Crystal record: NiZnAl (P42/mmc)

NiZnAl was derived from NiZnGa (P42/mmc) by replacing Ga by Al.

The geometry is from r2SCAN (our DFT code, 500 eV cutoff) under symmetry constraints. Values from the hybrid HSE06 (our DFT code) follow a separate relaxation.

Computing times, on virtual CPUs of a shared AMD EPYC server
Method | k-points | One run
r2SCAN (our DFT code) | 10×10×8 | 44 s on 1 CPU
TM (VASP) | 10×10×8 | not given
SCAN (VASP) | 10×10×8 | not given
HSE06 (our DFT code) | 8×8×7 | 39 s on 4 CPUs
One run is the wall time to compute the 6-atom cell from scratch, at fixed geometry with those k-points, plus any analysis of its bands, orbitals and charges, which differs between methods.

The properties listed below are for a state with no moment on Ni. The plasma energy is the unscreened one, from the bands' slopes on the Fermi surface, which was sampled on a fine grid of its own, and not on the k-mesh. It is not the plasmon's energy, which is shifted by transitions between bands. Among metals that have been measured, Drude fits to optical data mostly come within 10% of such values for simple and noble metals. They are up to about 40% lower for transition metals and their compounds, and lower still for strongly correlated ones. The mean over directions is a root mean square. The resistivity is only the part that phonons cause in a perfect, ordered crystal, by the Boltzmann equation with harmonic phonons and no thermal expansion. In tests, half of 74 compounds measured 1.1 to 2 times r2SCAN's value, or 1.2 to 2.1 times PBEsol's, in part from their defects. A quarter measured more, carbides often several times as much, and a few about a third less than was computed. The mean over directions is the inverse of the mean conductivity, and is near a polycrystal's value. HSE06 tends to make a metal's bands too wide and its moments too large, so a GGA is often nearer to measurement.

The crystal is tetragonal (P42/mmc). Its primitive cell in POSCAR format:
NiZnAl
1.0
4.125 0 0
0 4.125 0
0 0 5.1792
Ni Zn Al
2 2 2
Direct
0 0 0.25
0 0 0.75
0 0.5 0
0.5 0 0.5
0 0.5 0.5
0.5 0 0

Property | Method and value
Formation energy (eV/atom) | r2SCAN gives −0.335, HSE06 gives −0.349
Volume per atom (Å³) | r2SCAN gives 14.69, HSE06 gives 14.84
Resistivity from phonons at 300 K (mean over directions), in μΩ cm | r2SCAN gives 6.08
Drude plasma energy (mean over directions), in eV | r2SCAN gives 6.43

It has no band gap in r2SCAN. It has none in HSE06 either.

At 0 K, r2SCAN finds no imaginary vibration in a supercell of 108 atoms, though the machine-learned potential SevenNet-0 finds it unstable, with imaginary vibration in a supercell of 48 atoms (down to 71i cm⁻¹).